Relaxed structures: Ba2TiPbO6

Hydrostatic pressure was applied to Ba2TiPbO6. The atoms and the lattice relaxed at each pressure.

Ba2TiPbO6 (P4/mmm), at 15 GPa, relaxed in PBE:
{"group": "P4/mmm", "cell": {"a": 4.065, "c": 8.077}, "sites": [["Ba", "2h", 0.5, 0.5, 0.2621], ["O", "2e", 0, 0.5, 0.5], ["O", "2f", 0, 0.5, 0], ["O", "2g", 0, 0, 0.2667], ["Pb", "1a", 0, 0, 0], ["Ti", "1b", 0, 0, 0.5]]}
